Relaxed structures: ZrSnS2Te2

In ZrSnS2Te2, one Sn atom in 8 (next to 6 S) was replaced by Ga, In or Bi. All runs used one cell of 48 atoms, in which the atoms and the lattice relaxed.

ZrSnS2Te2 (P3m1), relaxed in r2SCAN+D3(BJ):
{"group": "P3m1", "cell": {"a": 3.836, "c": 25.626}, "sites": [["S", "1b", "1/3", "2/3", 0.1333], ["S", "1b", "1/3", "2/3", 0.6325], ["S", "1c", "2/3", "1/3", 0.2399], ["S", "1c", "2/3", "1/3", 0.7424], ["Sn", "1a", 0, 0, 0.6876], ["Sn", "1b", "1/3", "2/3", 0.4401], ["Te", "1a", 0, 0, 0.3677], ["Te", "1a", 0, 0, 0.8639], ["Te", "1c", "2/3", "1/3", 0.0078], ["Te", "1c", "2/3", "1/3", 0.5124], ["Zr", "1a", 0, 0, 0.1865], ["Zr", "1b", "1/3", "2/3", 0.9357]]}

ZrSnS2Te2 (P3m1), relaxed in rVV10:
{"group": "P3m1", "cell": {"a": 3.889, "c": 25.514}, "sites": [["S", "1b", "1/3", "2/3", 0.2399], ["S", "1b", "1/3", "2/3", 0.7443], ["S", "1c", "2/3", "1/3", 0.1321], ["S", "1c", "2/3", "1/3", 0.63], ["Sn", "1a", 0, 0, 0.6873], ["Sn", "1c", "2/3", "1/3", 0.4416], ["Te", "1a", 0, 0, 0.366], ["Te", "1a", 0, 0, 0.862], ["Te", "1b", "1/3", "2/3", 0.0084], ["Te", "1b", "1/3", "2/3", 0.5174], ["Zr", "1a", 0, 0, 0.186], ["Zr", "1c", "2/3", "1/3", 0.9349]]}

ZrSnS2Te2 (P3m1), relaxed in HSE06+D3(BJ):
{"group": "P3m1", "cell": {"a": 3.771, "c": 24.623}, "sites": [["S", "1a", 0, 0, 0.2555], ["S", "1a", 0, 0, 0.7574], ["S", "1c", "2/3", "1/3", 0.3695], ["S", "1c", "2/3", "1/3", 0.8692], ["Sn", "1b", "1/3", "2/3", 0.3124], ["Sn", "1c", "2/3", "1/3", 0.5599], ["Te", "1a", 0, 0, 0.485], ["Te", "1a", 0, 0, 0.9893], ["Te", "1b", "1/3", "2/3", 0.1392], ["Te", "1b", "1/3", "2/3", 0.6348], ["Zr", "1b", "1/3", "2/3", 0.8134], ["Zr", "1c", "2/3", "1/3", 0.0645]]}

Ga substituting for Sn (next to 6 S) in ZrSnS2Te2 (P3m1), 1 in 8, relaxed in r2SCAN+D3(BJ):
{"group": "P3m1", "cell": {"a": 7.641, "c": 25.43}, "sites": [["Ga", "1a", 0, 0, 0.3117], ["S", "1b", "1/3", "2/3", 0.2561], ["S", "1b", "1/3", "2/3", 0.7597], ["S", "1c", "2/3", "1/3", 0.3676], ["S", "1c", "2/3", "1/3", 0.8677], ["S", "3d", 0.1637, 0.3273, 0.3652], ["S", "3d", 0.1667, 0.3333, 0.8677], ["S", "3d", 0.3269, 0.1635, 0.2586], ["S", "3d", 0.3333, 0.1667, 0.7597], ["Sn", "1c", "2/3", "1/3", 0.5568], ["Sn", "3d", 0.0001, 0.5, 0.3118], ["Sn", "3d", 0.1669, 0.3337, 0.5571], ["Te", "1a", 0, 0, 0.1398], ["Te", "1a", 0, 0, 0.6305], ["Te", "1b", "1/3", "2/3", 0.4839], ["Te", "1b", "1/3", "2/3", 0.9944], ["Te", "3d", 0.3325, 0.1663, 0.4841], ["Te", "3d", 0.3331, 0.1666, 0.9943], ["Te", "3d", 0.5003, 0.0005, 0.1397], ["Te", "3d", 0.5003, 0.0006, 0.6306], ["Zr", "1a", 0, 0, 0.8138], ["Zr", "1c", "2/3", "1/3", 0.0675], ["Zr", "3d", 0, 0.5, 0.8138], ["Zr", "3d", 0.1667, 0.3333, 0.0677]]}

Ga substituting for Sn (next to 6 S) in ZrSnS2Te2 (P3m1), 1 in 8, relaxed in rVV10:
{"group": "P3m1", "cell": {"a": 7.748, "c": 25.394}, "sites": [["Ga", "1a", 0, 0, 0.3121], ["S", "1b", "1/3", "2/3", 0.255], ["S", "1b", "1/3", "2/3", 0.7596], ["S", "1c", "2/3", "1/3", 0.3703], ["S", "1c", "2/3", "1/3", 0.8685], ["S", "3d", 0.1635, 0.327, 0.3678], ["S", "3d", 0.1667, 0.3334, 0.8685], ["S", "3d", 0.3261, 0.163, 0.2576], ["S", "3d", 0.3333, 0.1667, 0.7596], ["Sn", "1c", "2/3", "1/3", 0.5553], ["Sn", "3d", 0.0002, 0.5001, 0.3124], ["Sn", "3d", 0.167, 0.334, 0.5567], ["Te", "1a", 0, 0, 0.1405], ["Te", "1a", 0, 0, 0.6332], ["Te", "1b", "1/3", "2/3", 0.4804], ["Te", "1b", "1/3", "2/3", 0.9929], ["Te", "3d", 0.3307, 0.1653, 0.4802], ["Te", "3d", 0.3331, 0.1666, 0.9929], ["Te", "3d", 0.5003, 0.0006, 0.1404], ["Te", "3d", 0.5012, 0.0023, 0.6329], ["Zr", "1a", 0, 0, 0.8142], ["Zr", "1c", "2/3", "1/3", 0.067], ["Zr", "3d", 0.1667, 0.3333, 0.0672], ["Zr", "3d", 0.5, 0, 0.8141]]}

Ga substituting for Sn (next to 6 S) in ZrSnS2Te2 (P3m1), 1 in 8, relaxed in r2SCAN+rVV10:
{"group": "P3m1", "cell": {"a": 7.647, "c": 25.475}, "sites": [["Ga", "1a", 0, 0, 0.3118], ["S", "1b", "1/3", "2/3", 0.2561], ["S", "1b", "1/3", "2/3", 0.7597], ["S", "1c", "2/3", "1/3", 0.3676], ["S", "1c", "2/3", "1/3", 0.8677], ["S", "3d", 0.1637, 0.3273, 0.3652], ["S", "3d", 0.1667, 0.3333, 0.8677], ["S", "3d", 0.3269, 0.1635, 0.2586], ["S", "3d", 0.3333, 0.1667, 0.7598], ["Sn", "1c", "2/3", "1/3", 0.5566], ["Sn", "3d", 0.0001, 0.5, 0.3118], ["Sn", "3d", 0.1669, 0.3337, 0.5569], ["Te", "1a", 0, 0, 0.1399], ["Te", "1a", 0, 0, 0.6303], ["Te", "1b", "1/3", "2/3", 0.4838], ["Te", "1b", "1/3", "2/3", 0.9945], ["Te", "3d", 0.3326, 0.1663, 0.4839], ["Te", "3d", 0.3331, 0.1666, 0.9945], ["Te", "3d", 0.5003, 0.0005, 0.6304], ["Te", "3d", 0.5003, 0.0005, 0.1398], ["Zr", "1a", 0, 0, 0.8138], ["Zr", "1c", "2/3", "1/3", 0.0676], ["Zr", "3d", 0, 0.5, 0.8138], ["Zr", "3d", 0.1667, 0.3333, 0.0678]]}

Ga substituting for Sn (next to 6 S) in ZrSnS2Te2 (P3m1), 1 in 8, relaxed in HSE06+D3(BJ):
{"group": "P3m1", "cell": {"a": 7.51, "c": 24.529}, "sites": [["Ga", "1a", 0, 0, 0.3119], ["S", "1b", "1/3", "2/3", 0.2543], ["S", "1b", "1/3", "2/3", 0.757], ["S", "1c", "2/3", "1/3", 0.3698], ["S", "1c", "2/3", "1/3", 0.8699], ["S", "3d", 0.1636, 0.3272, 0.3673], ["S", "3d", 0.1667, 0.3334, 0.8699], ["S", "3d", 0.3268, 0.1634, 0.2569], ["S", "3d", 0.3333, 0.1667, 0.757], ["Sn", "1c", "2/3", "1/3", 0.5574], ["Sn", "3d", 0, 0.5, 0.3119], ["Sn", "3d", 0.1669, 0.3338, 0.5579], ["Te", "1a", 0, 0, 0.1418], ["Te", "1a", 0, 0, 0.6338], ["Te", "1b", "1/3", "2/3", 0.4823], ["Te", "1b", "1/3", "2/3", 0.9909], ["Te", "3d", 0.3323, 0.1661, 0.4824], ["Te", "3d", 0.3331, 0.1665, 0.9908], ["Te", "3d", 0.5003, 0.0007, 0.1417], ["Te", "3d", 0.5003, 0.0007, 0.6338], ["Zr", "1a", 0, 0, 0.8136], ["Zr", "1c", "2/3", "1/3", 0.0667], ["Zr", "3d", 0, 0.5, 0.8136], ["Zr", "3d", 0.1667, 0.3333, 0.0669]]}

In substituting for Sn (next to 6 S) in ZrSnS2Te2 (P3m1), 1 in 8, relaxed in r2SCAN+D3(BJ):
{"group": "P3m1", "cell": {"a": 7.673, "c": 25.445}, "sites": [["In", "1a", 0, 0, 0.3118], ["S", "1b", "1/3", "2/3", 0.2557], ["S", "1b", "1/3", "2/3", 0.76], ["S", "1c", "2/3", "1/3", 0.3681], ["S", "1c", "2/3", "1/3", 0.8673], ["S", "3d", 0.1667, 0.3334, 0.8673], ["S", "3d", 0.1706, 0.3411, 0.3667], ["S", "3d", 0.3333, 0.1666, 0.76], ["S", "3d", 0.3409, 0.1705, 0.2571], ["Sn", "1c", "2/3", "1/3", 0.557], ["Sn", "3d", 0, 0.5, 0.3118], ["Sn", "3d", 0.1669, 0.3337, 0.558], ["Te", "1a", 0, 0, 0.1389], ["Te", "1a", 0, 0, 0.6311], ["Te", "1b", "1/3", "2/3", 0.4854], ["Te", "1b", "1/3", "2/3", 0.9939], ["Te", "3d", 0.3317, 0.1658, 0.485], ["Te", "3d", 0.3331, 0.1666, 0.9939], ["Te", "3d", 0.5002, 0.0004, 0.1387], ["Te", "3d", 0.5008, 0.0016, 0.631], ["Zr", "1a", 0, 0, 0.8138], ["Zr", "1c", "2/3", "1/3", 0.0668], ["Zr", "3d", 0, 0.5, 0.8137], ["Zr", "3d", 0.1667, 0.3334, 0.0669]]}

In substituting for Sn (next to 6 S) in ZrSnS2Te2 (P3m1), 1 in 8, relaxed in rVV10:
{"group": "P3m1", "cell": {"a": 7.78, "c": 25.408}, "sites": [["In", "1a", 0, 0, 0.3121], ["S", "1b", "1/3", "2/3", 0.2546], ["S", "1b", "1/3", "2/3", 0.7598], ["S", "1c", "2/3", "1/3", 0.3708], ["S", "1c", "2/3", "1/3", 0.8681], ["S", "3d", 0.1667, 0.3335, 0.8681], ["S", "3d", 0.17, 0.3399, 0.3692], ["S", "3d", 0.3333, 0.1666, 0.76], ["S", "3d", 0.34, 0.17, 0.256], ["Sn", "1c", "2/3", "1/3", 0.5549], ["Sn", "3d", 0.0001, 0.5, 0.3124], ["Sn", "3d", 0.167, 0.3339, 0.558], ["Te", "1a", 0, 0, 0.1395], ["Te", "1a", 0, 0, 0.6341], ["Te", "1b", "1/3", "2/3", 0.4824], ["Te", "1b", "1/3", "2/3", 0.9924], ["Te", "3d", 0.3283, 0.1641, 0.4812], ["Te", "3d", 0.3332, 0.1666, 0.9924], ["Te", "3d", 0.5002, 0.0003, 0.1393], ["Te", "3d", 0.5025, 0.0049, 0.6332], ["Zr", "1a", 0, 0, 0.8142], ["Zr", "1c", "2/3", "1/3", 0.0664], ["Zr", "3d", 0.1667, 0.3334, 0.0664], ["Zr", "3d", 0.5, 0, 0.814]]}

In substituting for Sn (next to 6 S) in ZrSnS2Te2 (P3m1), 1 in 8, relaxed in r2SCAN+rVV10:
{"group": "P3m1", "cell": {"a": 7.679, "c": 25.492}, "sites": [["In", "1a", 0, 0, 0.3118], ["S", "1b", "1/3", "2/3", 0.2557], ["S", "1b", "1/3", "2/3", 0.7601], ["S", "1c", "2/3", "1/3", 0.3681], ["S", "1c", "2/3", "1/3", 0.8673], ["S", "3d", 0.1667, 0.3334, 0.8673], ["S", "3d", 0.1706, 0.3411, 0.3667], ["S", "3d", 0.3333, 0.1666, 0.7601], ["S", "3d", 0.3409, 0.1704, 0.2571], ["Sn", "1c", "2/3", "1/3", 0.5569], ["Sn", "3d", 0, 0.5, 0.3118], ["Sn", "3d", 0.1669, 0.3337, 0.5578], ["Te", "1a", 0, 0, 0.139], ["Te", "1a", 0, 0, 0.6309], ["Te", "1b", "1/3", "2/3", 0.4852], ["Te", "1b", "1/3", "2/3", 0.9941], ["Te", "3d", 0.3318, 0.1659, 0.4848], ["Te", "3d", 0.3331, 0.1666, 0.9941], ["Te", "3d", 0.5002, 0.0004, 0.1387], ["Te", "3d", 0.5007, 0.0015, 0.6308], ["Zr", "1a", 0, 0, 0.8138], ["Zr", "1c", "2/3", "1/3", 0.067], ["Zr", "3d", 0, 0.5, 0.8138], ["Zr", "3d", 0.1667, 0.3334, 0.067]]}

In substituting for Sn (next to 6 S) in ZrSnS2Te2 (P3m1), 1 in 8, relaxed in HSE06+D3(BJ):
{"group": "P3m1", "cell": {"a": 7.544, "c": 24.533}, "sites": [["In", "1a", 0, 0, 0.3119], ["S", "1b", "1/3", "2/3", 0.254], ["S", "1b", "1/3", "2/3", 0.7573], ["S", "1c", "2/3", "1/3", 0.3703], ["S", "1c", "2/3", "1/3", 0.8695], ["S", "3d", 0.1668, 0.3335, 0.8695], ["S", "3d", 0.1705, 0.3411, 0.3689], ["S", "3d", 0.3332, 0.1666, 0.7574], ["S", "3d", 0.341, 0.1705, 0.2552], ["Sn", "1c", "2/3", "1/3", 0.5575], ["Sn", "3d", 0.1669, 0.3337, 0.5589], ["Sn", "3d", 0.5, 0, 0.3119], ["Te", "1a", 0, 0, 0.141], ["Te", "1a", 0, 0, 0.6343], ["Te", "1b", "1/3", "2/3", 0.484], ["Te", "1b", "1/3", "2/3", 0.9905], ["Te", "3d", 0.3309, 0.1655, 0.4833], ["Te", "3d", 0.3332, 0.1666, 0.9904], ["Te", "3d", 0.5002, 0.0004, 0.1407], ["Te", "3d", 0.5011, 0.0022, 0.6341], ["Zr", "1a", 0, 0, 0.8136], ["Zr", "1c", "2/3", "1/3", 0.0662], ["Zr", "3d", 0, 0.5, 0.8135], ["Zr", "3d", 0.1667, 0.3333, 0.0662]]}

Bi substituting for Sn (next to 6 S) in ZrSnS2Te2 (P3m1), 1 in 8, relaxed in r2SCAN+D3(BJ):
{"group": "P3m1", "cell": {"a": 7.715, "c": 25.428}, "sites": [["Bi", "1a", 0, 0, 0.3119], ["S", "1b", "1/3", "2/3", 0.2557], ["S", "1b", "1/3", "2/3", 0.7603], ["S", "1c", "2/3", "1/3", 0.3684], ["S", "1c", "2/3", "1/3", 0.8668], ["S", "3d", 0.1667, 0.3334, 0.8668], ["S", "3d", 0.1785, 0.3571, 0.369], ["S", "3d", 0.3333, 0.1666, 0.7604], ["S", "3d", 0.3573, 0.1786, 0.2553], ["Sn", "1c", "2/3", "1/3", 0.5576], ["Sn", "3d", 0.167, 0.3339, 0.5586], ["Sn", "3d", 0.5, 0, 0.312], ["Te", "1a", 0, 0, 0.1379], ["Te", "1a", 0, 0, 0.6314], ["Te", "1b", "1/3", "2/3", 0.4863], ["Te", "1b", "1/3", "2/3", 0.9935], ["Te", "3d", 0.3317, 0.1659, 0.4858], ["Te", "3d", 0.3332, 0.1666, 0.9935], ["Te", "3d", 0.5001, 0.0002, 0.1376], ["Te", "3d", 0.501, 0.0021, 0.6314], ["Zr", "1a", 0, 0, 0.8136], ["Zr", "1c", "2/3", "1/3", 0.0662], ["Zr", "3d", 0, 0.5, 0.8136], ["Zr", "3d", 0.1667, 0.3334, 0.0661]]}

Bi substituting for Sn (next to 6 S) in ZrSnS2Te2 (P3m1), 1 in 8, relaxed in rVV10:
{"group": "P3m1", "cell": {"a": 7.82, "c": 25.389}, "sites": [["Bi", "1a", 0, 0, 0.3119], ["S", "1b", "1/3", "2/3", 0.2546], ["S", "1b", "1/3", "2/3", 0.7601], ["S", "1c", "2/3", "1/3", 0.371], ["S", "1c", "2/3", "1/3", 0.8676], ["S", "3d", 0.1668, 0.3336, 0.8676], ["S", "3d", 0.1775, 0.355, 0.3715], ["S", "3d", 0.3332, 0.1666, 0.7603], ["S", "3d", 0.3563, 0.1781, 0.254], ["Sn", "1c", "2/3", "1/3", 0.5548], ["Sn", "3d", 0.0001, 0.5, 0.3126], ["Sn", "3d", 0.1671, 0.3343, 0.559], ["Te", "1a", 0, 0, 0.1386], ["Te", "1a", 0, 0, 0.6345], ["Te", "1b", "1/3", "2/3", 0.4836], ["Te", "1b", "1/3", "2/3", 0.992], ["Te", "3d", 0.3274, 0.1637, 0.482], ["Te", "3d", 0.3333, 0.1666, 0.992], ["Te", "3d", 0.5, 0, 0.1383], ["Te", "3d", 0.5035, 0.007, 0.6337], ["Zr", "1a", 0, 0, 0.814], ["Zr", "1c", "2/3", "1/3", 0.0658], ["Zr", "3d", 0, 0.5, 0.8139], ["Zr", "3d", 0.1667, 0.3334, 0.0656]]}

Bi substituting for Sn (next to 6 S) in ZrSnS2Te2 (P3m1), 1 in 8, relaxed in r2SCAN+rVV10:
{"group": "P3m1", "cell": {"a": 7.72, "c": 25.476}, "sites": [["Bi", "1a", 0, 0, 0.3119], ["S", "1b", "1/3", "2/3", 0.2557], ["S", "1b", "1/3", "2/3", 0.7604], ["S", "1c", "2/3", "1/3", 0.3684], ["S", "1c", "2/3", "1/3", 0.8668], ["S", "3d", 0.1667, 0.3334, 0.8669], ["S", "3d", 0.1785, 0.357, 0.369], ["S", "3d", 0.3333, 0.1666, 0.7604], ["S", "3d", 0.3572, 0.1786, 0.2553], ["Sn", "1c", "2/3", "1/3", 0.5574], ["Sn", "3d", 0.167, 0.3339, 0.5585], ["Sn", "3d", 0.5, 0, 0.312], ["Te", "1a", 0, 0, 0.138], ["Te", "1a", 0, 0, 0.6312], ["Te", "1b", "1/3", "2/3", 0.4862], ["Te", "1b", "1/3", "2/3", 0.9937], ["Te", "3d", 0.3317, 0.1659, 0.4856], ["Te", "3d", 0.3332, 0.1666, 0.9937], ["Te", "3d", 0.5001, 0.0002, 0.1377], ["Te", "3d", 0.5011, 0.0022, 0.6312], ["Zr", "1a", 0, 0, 0.8137], ["Zr", "1c", "2/3", "1/3", 0.0663], ["Zr", "3d", 0, 0.5, 0.8137], ["Zr", "3d", 0.1667, 0.3334, 0.0662]]}

Bi substituting for Sn (next to 6 S) in ZrSnS2Te2 (P3m1), 1 in 8, relaxed in HSE06+D3(BJ):
{"group": "P3m1", "cell": {"a": 7.586, "c": 24.493}, "sites": [["Bi", "1a", 0, 0, 0.3119], ["S", "1b", "1/3", "2/3", 0.2541], ["S", "1b", "1/3", "2/3", 0.7574], ["S", "1c", "2/3", "1/3", 0.3704], ["S", "1c", "2/3", "1/3", 0.8689], ["S", "3d", 0.1668, 0.3337, 0.869], ["S", "3d", 0.1783, 0.3566, 0.3714], ["S", "3d", 0.3331, 0.1665, 0.7576], ["S", "3d", 0.3574, 0.1787, 0.2533], ["Sn", "1c", "2/3", "1/3", 0.5578], ["Sn", "3d", 0.167, 0.334, 0.5595], ["Sn", "3d", 0.5, 0.0001, 0.3122], ["Te", "1a", 0, 0, 0.1402], ["Te", "1a", 0, 0, 0.6344], ["Te", "1b", "1/3", "2/3", 0.485], ["Te", "1b", "1/3", "2/3", 0.9901], ["Te", "3d", 0.331, 0.1655, 0.484], ["Te", "3d", 0.3333, 0.1666, 0.9902], ["Te", "3d", 0.5001, 0.0001, 0.1399], ["Te", "3d", 0.5016, 0.0032, 0.6344], ["Zr", "1a", 0, 0, 0.8134], ["Zr", "1c", "2/3", "1/3", 0.0657], ["Zr", "3d", 0, 0.5, 0.8132], ["Zr", "3d", 0.1667, 0.3334, 0.0656]]}
